Relaxed structures: NbMo

Biaxial strain was applied to NbMo in the (100) plane. Positive strain is tensile. The atoms and the rest of the lattice relaxed, so that the only stress is the imposed one.

NbMo (Cmmm), -1.5% biaxial strain in the (100) plane, relaxed in r2SCAN (VASP):
{"group": "Cmmm", "cell": {"a": 3.261, "b": 4.526, "c": 4.437}, "sites": [["Mo", "2a", 0, 0, 0], ["Nb", "2c", 0, 0.5, 0.5]]}

NbMo (Cmmm), -1.5% biaxial strain in the (100) plane, relaxed in LDA (GPAW):
{"group": "Cmmm", "cell": {"a": 3.207, "b": 4.442, "c": 4.38}, "sites": [["Mo", "2a", 0, 0, 0], ["Nb", "2c", 0, 0.5, 0.5]]}

NbMo (Cmmm), +1.5% biaxial strain in the (100) plane, relaxed in r2SCAN (VASP):
{"group": "Cmmm", "cell": {"a": 3.188, "b": 4.664, "c": 4.573}, "sites": [["Mo", "2a", 0, 0, 0], ["Nb", "2c", 0, 0.5, 0.5]]}

NbMo (Cmmm), +1.5% biaxial strain in the (100) plane, relaxed in LDA (GPAW):
{"group": "Cmmm", "cell": {"a": 3.136, "b": 4.578, "c": 4.513}, "sites": [["Mo", "2a", 0, 0, 0], ["Nb", "2c", 0, 0.5, 0.5]]}

NbMo (Cmmm), +3% biaxial strain in the (100) plane, relaxed in r2SCAN (VASP):
{"group": "Cmmm", "cell": {"a": 3.154, "b": 4.733, "c": 4.64}, "sites": [["Mo", "2a", 0, 0, 0], ["Nb", "2c", 0, 0.5, 0.5]]}

NbMo (Cmmm), +3% biaxial strain in the (100) plane, relaxed in LDA (GPAW):
{"group": "Cmmm", "cell": {"a": 3.102, "b": 4.645, "c": 4.58}, "sites": [["Mo", "2a", 0, 0, 0], ["Nb", "2c", 0, 0.5, 0.5]]}

NbMo (Cmmm), +3% biaxial strain in the (100) plane, other dimensions held, relaxed in r2SCAN (VASP):
{"group": "Cmmm", "cell": {"a": 3.224, "b": 4.733, "c": 4.64}, "sites": [["Mo", "2a", 0, 0, 0], ["Nb", "2c", 0, 0.5, 0.5]]}

NbMo (Cmmm), +3% biaxial strain in the (100) plane, other dimensions held, relaxed in LDA (GPAW):
{"group": "Cmmm", "cell": {"a": 3.171, "b": 4.645, "c": 4.58}, "sites": [["Mo", "2a", 0, 0, 0], ["Nb", "2c", 0, 0.5, 0.5]]}
